Relaxed structures: MgCd2ZnTe4

One point defect at a time was put into MgCd2ZnTe4: Mg vacancy; Zn vacancy. The perfect cell has 32 atoms. Its lattice was held, and the atoms relaxed.

A neutral Mg vacancy in MgCd2ZnTe4 (Pmm2), 32-atom cell, spin-polarized, relaxed in r2SCAN:
{"group": "Fmm2", "cell": {"a": 18.134, "b": 18.198, "c": 12.844}, "sites": [["Cd", "16e", 0.1208, 0.1292, 0.3791], ["Cd", "16e", 0.1246, 0.1243, 0.8705], ["Mg", "4a", 0, 0, 0.1277], ["Mg", "8d", 0.2455, 0, 0.6289], ["Te", "8c", 0, 0.1232, 0.5158], ["Te", "8c", 0, 0.1297, 0.0059], ["Te", "8d", 0.1137, 0, 0.7415], ["Te", "8d", 0.1266, 0, 0.253], ["Te", "16e", 0.1244, 0.2498, 0.7374], ["Te", "16e", 0.2499, 0.1292, 0.0057], ["Zn", "8b", 0.25, 0.25, 0.1237], ["Zn", "8c", 0, 0.2473, 0.6194]]}

A neutral Mg vacancy in MgCd2ZnTe4 (Pmm2), 32-atom cell, spin-polarized, relaxed in PBEsol:
{"group": "Fmm2", "cell": {"a": 17.996, "b": 18.087, "c": 12.704}, "sites": [["Cd", "16e", 0.1201, 0.1294, 0.6296], ["Cd", "16e", 0.1247, 0.1228, 0.1195], ["Mg", "4a", 0, 0, 0.3769], ["Mg", "8d", 0.2438, 0, 0.8804], ["Te", "8c", 0, 0.1207, 0.7683], ["Te", "8c", 0, 0.1309, 0.255], ["Te", "8d", 0.1084, 0, 0.9883], ["Te", "8d", 0.127, 0, 0.5043], ["Te", "16e", 0.1243, 0.2495, 0.988], ["Te", "16e", 0.2499, 0.1293, 0.255], ["Zn", "8b", 0.25, 0.25, 0.3736], ["Zn", "8c", 0, 0.2463, 0.8696]]}

A neutral Mg vacancy in MgCd2ZnTe4 (Pmm2), 32-atom cell, spin-polarized, relaxed in r2SCAN+rVV10:
{"group": "Fmm2", "cell": {"a": 18.034, "b": 18.104, "c": 12.775}, "sites": [["Cd", "16e", 0.1201, 0.1292, 0.3794], ["Cd", "16e", 0.1245, 0.1237, 0.8701], ["Mg", "4a", 0, 0, 0.1273], ["Mg", "8d", 0.2445, 0, 0.6291], ["Te", "8c", 0, 0.1208, 0.5178], ["Te", "8c", 0, 0.1303, 0.006], ["Te", "8d", 0.1111, 0, 0.7397], ["Te", "8d", 0.127, 0, 0.2529], ["Te", "16e", 0.1243, 0.2498, 0.7376], ["Te", "16e", 0.2499, 0.1291, 0.0054], ["Zn", "8b", 0.25, 0.25, 0.1238], ["Zn", "8c", 0, 0.2462, 0.6194]]}

A neutral Zn vacancy in MgCd2ZnTe4 (Pmm2), 32-atom cell, relaxed in r2SCAN:
{"group": "Fmm2", "cell": {"a": 18.134, "b": 18.198, "c": 12.844}, "sites": [["Cd", "16e", 0.1205, 0.1215, 0.1299], ["Cd", "16e", 0.126, 0.1183, 0.6198], ["Mg", "8b", 0.25, 0.25, 0.3759], ["Mg", "8c", 0, 0.249, 0.3716], ["Te", "8c", 0, 0.1144, 0.2664], ["Te", "8c", 0, 0.1196, 0.7528], ["Te", "8d", 0.1231, 0, 0.9893], ["Te", "8d", 0.1249, 0, 0.4794], ["Te", "16e", 0.1243, 0.2494, 0.0014], ["Te", "16e", 0.2499, 0.1198, 0.756], ["Zn", "4a", 0, 0, 0.8723], ["Zn", "8d", 0.2491, 0, 0.8772]]}

A neutral Zn vacancy in MgCd2ZnTe4 (Pmm2), 32-atom cell, relaxed in PBEsol:
{"group": "Fmm2", "cell": {"a": 17.996, "b": 18.087, "c": 12.704}, "sites": [["Cd", "16e", 0.1196, 0.1212, 0.8807], ["Cd", "16e", 0.1258, 0.1174, 0.3689], ["Mg", "8b", 0.25, 0.25, 0.1259], ["Mg", "8c", 0, 0.2473, 0.1195], ["Te", "8c", 0, 0.1093, 0.0194], ["Te", "8c", 0, 0.1193, 0.5022], ["Te", "8d", 0.1221, 0, 0.2264], ["Te", "8d", 0.1235, 0, 0.7397], ["Te", "16e", 0.1237, 0.2493, 0.7532], ["Te", "16e", 0.2499, 0.1191, 0.505], ["Zn", "4a", 0, 0, 0.623], ["Zn", "8d", 0.2499, 0, 0.6276]]}

A neutral Zn vacancy in MgCd2ZnTe4 (Pmm2), 32-atom cell, relaxed in r2SCAN+rVV10:
{"group": "Fmm2", "cell": {"a": 18.034, "b": 18.104, "c": 12.775}, "sites": [["Cd", "16e", 0.1201, 0.1213, 0.1304], ["Cd", "16e", 0.1258, 0.1175, 0.6193], ["Mg", "8b", 0.25, 0.25, 0.3758], ["Mg", "8c", 0, 0.2483, 0.3712], ["Te", "8c", 0, 0.1122, 0.2683], ["Te", "8c", 0, 0.1197, 0.753], ["Te", "8d", 0.1226, 0, 0.4771], ["Te", "8d", 0.1236, 0, 0.9892], ["Te", "16e", 0.1241, 0.2494, 0.002], ["Te", "16e", 0.2498, 0.1196, 0.7557], ["Zn", "4a", 0, 0, 0.8728], ["Zn", "8d", 0.2499, 0, 0.8774]]}
